Relaxed structures: AlGaNAs

The amount of Ge in AlGaNAs was varied, by putting it in place of one Al atom (4-fold site) in cells of 32 and 16 atoms. In each cell the atoms and the lattice relaxed.

Ge substituting for Al (4-fold site) in AlGaNAs (P3m1), 12.5% Ge, relaxed in PBEsol (VASP):
{"group": "P3m1", "cell": {"a": 7.131, "c": 11.924}, "sites": [["Al", "1a", 0, 0, 0.5258], ["Al", "3d", 0.0005, 0.5002, 0.5255], ["Al", "3d", 0.1623, 0.3247, 0.2189], ["As", "1a", 0, 0, 0.319], ["As", "1a", 0, 0, 0.8125], ["As", "3d", 0.0123, 0.5062, 0.3167], ["As", "3d", 0.501, 0.002, 0.8159], ["Ga", "1a", 0, 0, 0.0179], ["Ga", "1c", "2/3", "1/3", 0.7228], ["Ga", "3d", 0.0016, 0.5008, 0.023], ["Ga", "3d", 0.1678, 0.3355, 0.7247], ["Ge", "1c", "2/3", "1/3", 0.235], ["N", "1c", "2/3", "1/3", 0.072], ["N", "1c", "2/3", "1/3", 0.5574], ["N", "3d", 0.166, 0.3319, 0.0618], ["N", "3d", 0.1673, 0.3347, 0.5594]]}

Ge substituting for Al (4-fold site) in AlGaNAs (P3m1), 25% Ge, relaxed in PBEsol (VASP):
16
Lattice="1.7724 -3.0699 0 -3.5448 0 0 0 0 -24.1764" pbc="T T T"
As 0 -2.047 -21.881
Ga 0 0 -20.768
N 0 0 -18.807
Al 0 -2.047 -18.377
As 0 -2.047 -15.92
Al 0 0 -14.768
N 0 0 -12.877
Ga 0 -2.047 -12.378
As 0 -2.047 -9.902
Ga 0 0 -8.806
N 0 0 -6.817
Al 0 -2.047 -6.475
As 0 -2.047 -3.929
Ge 0 0 -2.671
N 0 0 -0.729
Ga 0 -2.047 -0.171
